Relaxed structures: Y6As3TeS2

One point defect at a time was put into Y6As3TeS2: S vacancy; As vacancy (site 1 of 2); As vacancy (site 2 of 2). The perfect cell has 36 atoms. Its lattice was held, and the atoms relaxed.

Y6As3TeS2 (C2/m), relaxed in r2SCAN:
{"group": "C2/m", "cell": {"a": 17.833, "b": 4.092, "c": 8.22, "beta": 103.24}, "sites": [["As", "2a", 0, 0, 0], ["As", "4i", 0.1639, 0.5, 0.3318], ["S", "4i", 0.1687, 0.5, 0.8357], ["Te", "2c", 0, 0, 0.5], ["Y", "4i", 0.0016, 0.5, 0.7715], ["Y", "4i", 0.1671, 0, 0.0847], ["Y", "4i", 0.1751, 0, 0.5871]]}

Y6As3TeS2 (started in C2/m), relaxed in PBEsol (doubtful: it relaxed to a cell whose proportions differ from the given one's by over 8%):
{"group": "P-1", "cell": {"a": 4.04, "b": 8.11, "c": 9.019, "alpha": 77.33, "beta": 77.06, "gamma": 90.0}, "sites": [["As", "1a", 0, 0, 0], ["As", "2i", 0.337, 0.6678, 0.3258], ["S", "2i", 0.3313, 0.1645, 0.3375], ["Te", "1c", 0, 0.5, 0], ["Y", "2i", 0.1678, 0.0831, 0.6645], ["Y", "2i", 0.1754, 0.59, 0.6495], ["Y", "2i", 0.4968, 0.2287, 0.0064]]}

A neutral S vacancy in Y6As3TeS2 (C2/m), 36-atom cell, relaxed in r2SCAN:
35
Lattice="-1.8829 4.0916 8.0014 -8.9164 6.1375 -0.0002 -8.9164 -6.1375 -0.0002" pbc="T T T"
As -8.923 -2.043 0
As -17.823 0.001 0.001
Y -6.091 -2.066 0.673
Y -15.029 0.004 0.66
Y -6.089 2.059 0.666
S -3.315 2.035 1.323
S -12.232 4.104 1.312
Y -9.375 -4.084 1.833
Y -9.366 4.085 1.828
Y -9.305 -0.001 1.853
As -6.608 0 2.647
As -6.61 4.093 2.648
As -15.532 2.044 2.653
Y -12.818 -2.108 3.35
Y -3.9 -0.009 3.291
Y -12.825 2.116 3.345
Te -9.868 -2.038 3.992
Te -9.873 2.041 3.989
Te -9.856 6.131 3.997
Y -6.926 2.046 4.699
Y -15.838 4.091 4.714
Y -6.893 6.142 4.685
As -13.094 -0.001 5.336
As -4.192 2.039 5.353
As -13.113 4.1 5.364
Y -10.325 0.003 6.168
Y -10.351 4.083 6.166
Y -10.319 8.188 6.162
S -7.487 0.007 6.685
S -16.399 2.038 6.686
S -7.482 4.096 6.688
Y -13.629 1.993 7.3
Y -4.704 4.101 7.338
Y -13.63 6.183 7.299
As -10.804 6.134 7.998

A neutral S vacancy in Y6As3TeS2 (C2/m), 36-atom cell, relaxed in PBEsol (doubtful: it relaxed to a cell whose proportions differ from the given one's by over 8%):
35
Lattice="-1.8411 4.0404 7.8986 -8.7899 6.0606 -0.017 -8.7899 -6.0606 -0.017" pbc="T T T"
As -17.57 0.001 -0.034
Y -5.99 -2.038 0.639
Y -14.815 0.003 0.618
Y -5.988 2.033 0.633
S -3.266 2.015 1.301
S -12.057 4.048 1.275
Y -9.268 -4.034 1.794
Y -9.183 -0.001 1.814
Y -9.259 4.034 1.788
As -6.524 0 2.606
As -15.323 2.019 2.595
As -6.528 4.042 2.605
Y -3.832 -0.008 3.22
Y -12.631 -2.09 3.271
Y -12.638 2.098 3.268
Te -9.721 -2.012 3.922
Te -9.726 2.014 3.919
Te -9.708 6.055 3.927
Y -6.825 2.02 4.65
Y -6.792 6.062 4.636
Y -15.61 4.043 4.65
As -12.883 -0.003 5.237
As -4.107 2.012 5.276
As -12.901 4.051 5.274
Y -10.139 0.002 6.067
Y -10.161 4.032 6.067
Y -10.134 8.086 6.062
S -7.364 0.004 6.593
S -16.15 2.015 6.575
S -7.363 4.044 6.589
Y -13.429 1.957 7.188
Y -13.429 6.114 7.19
Y -4.64 4.049 7.251
As -10.639 2.023 7.88
As -10.636 6.057 7.877

A neutral As vacancy (site 1 of 2) in Y6As3TeS2 (C2/m), 36-atom cell, relaxed in r2SCAN:
{"group": "P-1", "cell": {"a": 9.182, "b": 10.825, "c": 10.825, "alpha": 110.92, "beta": 94.8, "gamma": 114.93}, "sites": [["As", "2i", 0.0022, 0.3321, 0.3322], ["As", "2i", 0.3292, 0.1078, 0.782], ["As", "2i", 0.33, 0.4373, 0.1118], ["As", "2i", 0.331, 0.7744, 0.4469], ["S", "2i", 0.1634, 0.3859, 0.7229], ["S", "2i", 0.1645, 0.7202, 0.0577], ["S", "2i", 0.1655, 0.0525, 0.3909], ["Te", "1h", 0.5, 0.5, 0.5], ["Te", "2i", 0.4961, 0.8346, 0.8352], ["Y", "2i", 0.0831, 0.1993, 0.8565], ["Y", "2i", 0.0846, 0.5271, 0.1919], ["Y", "2i", 0.0856, 0.8643, 0.5294], ["Y", "2i", 0.2238, 0.9086, 0.9137], ["Y", "2i", 0.2281, 0.5753, 0.5786], ["Y", "2i", 0.2299, 0.2386, 0.244], ["Y", "2i", 0.4127, 0.6298, 0.9809], ["Y", "2i", 0.4128, 0.9614, 0.3111], ["Y", "2i", 0.4144, 0.2964, 0.6472]]}

A neutral As vacancy (site 1 of 2) in Y6As3TeS2 (C2/m), 36-atom cell, relaxed in PBEsol (doubtful: it relaxed to a cell whose proportions differ from the given one's by over 8%):
{"group": "P-1", "cell": {"a": 9.061, "b": 10.677, "c": 10.677, "alpha": 110.83, "beta": 95.0, "gamma": 114.77}, "sites": [["As", "2i", 0.0026, 0.332, 0.3321], ["As", "2i", 0.3296, 0.1068, 0.7828], ["As", "2i", 0.3306, 0.4367, 0.1128], ["As", "2i", 0.3314, 0.7736, 0.448], ["S", "2i", 0.1636, 0.3861, 0.723], ["S", "2i", 0.1644, 0.7206, 0.0576], ["S", "2i", 0.1654, 0.0526, 0.3903], ["Te", "1h", 0.5, 0.5, 0.5], ["Te", "2i", 0.4949, 0.835, 0.8355], ["Y", "2i", 0.0826, 0.1999, 0.8555], ["Y", "2i", 0.0832, 0.5274, 0.191], ["Y", "2i", 0.084, 0.8641, 0.5279], ["Y", "2i", 0.2232, 0.9076, 0.9152], ["Y", "2i", 0.228, 0.5738, 0.5803], ["Y", "2i", 0.2312, 0.2376, 0.2453], ["Y", "2i", 0.4099, 0.9605, 0.3106], ["Y", "2i", 0.41, 0.6288, 0.98], ["Y", "2i", 0.4117, 0.2953, 0.6462]]}

A neutral As vacancy (site 2 of 2) in Y6As3TeS2 (C2/m), 36-atom cell, relaxed in r2SCAN:
35
Lattice="-1.8829 4.0916 8.0014 -8.9164 6.1375 -0.0002 -8.9164 -6.1375 -0.0002" pbc="T T T"
Y -6.113 -2.034 0.678
Y -15.015 -0.015 0.684
Y -6.088 2.052 0.669
S -12.23 -0.007 1.303
S -3.321 2.042 1.323
S -12.239 4.103 1.305
Y -9.375 -4.079 1.84
Y -9.371 -0.006 1.826
Y -9.361 4.086 1.848
As -6.619 0.002 2.66
As -15.535 2.036 2.658
As -6.615 4.099 2.664
Y -12.808 -2.12 3.204
Y -12.804 2.117 3.185
Y -3.898 0.014 3.318
Te -9.89 -2.025 4.012
Te -9.891 2.023 4.009
Te -9.82 6.142 4.019
Y -6.912 2.058 4.682
Y -15.826 4.076 4.692
Y -6.851 6.138 4.717
As -13.096 4.058 5.331
As -4.187 2.08 5.357
Y -10.227 -0.005 6.207
Y -10.329 4.088 6.178
Y -10.332 8.192 6.183
S -7.486 -0.001 6.69
S -16.399 2.043 6.681
S -7.488 4.09 6.682
Y -13.63 6.121 7.305
Y -13.658 2.087 7.383
Y -4.75 4.056 7.402
As -10.83 2.038 7.984
As -1.912 4.099 8
As -10.808 6.137 7.999

A neutral As vacancy (site 2 of 2) in Y6As3TeS2 (C2/m), 36-atom cell, relaxed in PBEsol (doubtful: it relaxed to a cell whose proportions differ from the given one's by over 8%):
35
Lattice="-1.8411 4.0404 7.8986 -8.7899 6.0606 -0.017 -8.7899 -6.0606 -0.017" pbc="T T T"
As -0.029 0.007 0.001
As -8.797 2.019 -0.017
Y -6.01 -2.008 0.644
Y -14.786 -0.015 0.633
Y -5.987 2.024 0.635
S -12.056 -0.007 1.27
S -3.27 2.015 1.294
S -12.062 4.052 1.266
Y -9.267 -4.027 1.802
Y -9.261 -0.004 1.79
Y -9.255 4.032 1.81
As -6.535 0.002 2.616
As -15.325 2.011 2.598
As -6.533 4.048 2.62
Y -12.615 -2.098 3.119
Y -12.612 2.094 3.1
Y -3.83 0.011 3.248
Te -9.742 -2.001 3.944
Te -9.745 1.998 3.943
Te -9.672 6.067 3.952
Y -6.81 2.03 4.634
Y -15.595 4.026 4.627
Y -6.759 6.062 4.658
As -12.883 4.007 5.237
As -4.101 2.053 5.278
Y -10.047 -0.006 6.109
Y -10.143 4.038 6.081
Y -10.147 8.09 6.087
S -7.364 0 6.592
S -16.151 2.015 6.565
S -7.364 4.042 6.581
Y -13.435 6.046 7.203
Y -13.459 2.072 7.281
Y -4.678 3.996 7.314
As -10.659 2.013 7.865
